Orthorhombic BaCaZn2Sn2 from first principles

This crystal was derived from BaZnSn (P63/mmc) by replacing 50% of the Ba by Ca in an ordered pattern.

How was it computed?
Structure relaxed by PBEsol in the program VASP. Also run on that structure: r2SCAN (GPAW). Relaxed separately: the machine-learned potential PET-OMat-S.

Computing times, on virtual CPUs of a shared Intel Xeon server
Method | k-points | One run
PBEsol (VASP) | 6×6×6 | not given
r2SCAN (GPAW) | 6×6×6 | 29 min on 8 CPUs
PET-OMat-S | n/a | under 1 s on 1 CPU
One run is the wall time to compute the 12-atom cell from scratch, at fixed geometry with those k-points, plus any analysis of its bands, orbitals and charges, which differs between methods.

The density of states is a broadened average over interpolated bands, and can be 20% or more from the value at the Fermi level itself.

Where are the atoms?
data_BaCaZn2Sn2
_symmetry_space_group_name_H-M 'Imm2'
_symmetry_Int_Tables_number 44
_cell_length_a 4.611
_cell_length_b 18.003
_cell_length_c 7.954
_cell_angle_alpha 90
_cell_angle_beta 90
_cell_angle_gamma 90
loop_
_atom_site_label
_atom_site_fract_x
_atom_site_fract_y
_atom_site_fract_z
Zn1 0.5 0 0.1716
Zn2 0 0 0.6637
Zn3 0 0.2531 0.3318
Sn1 0 0.2489 0.6652
Sn2 0 0 0.3406
Sn3 0 0.5 0.3234
Ca1 0 0.3744 0.0026
Ba1 0 0.1243 0.0008

What does the calculation predict?
Formation energy (eV/atom): PBEsol gives −0.502, PET-OMat-S gives −0.475
Volume per atom (Å³): PBEsol gives 27.51, PET-OMat-S gives 29.08
Density of states within 0.4 eV of E_F (states/eV per atom): PBEsol gives 0.33, r2SCAN gives 0.25

It has no band gap in PBEsol. r2SCAN-L in the program VASP has no result, as it failed a test of convergence.

What is known of its stability?
At 0 K, PET-OMat-S finds it unstable, with imaginary vibration at the zone centre (down to 27i cm⁻¹).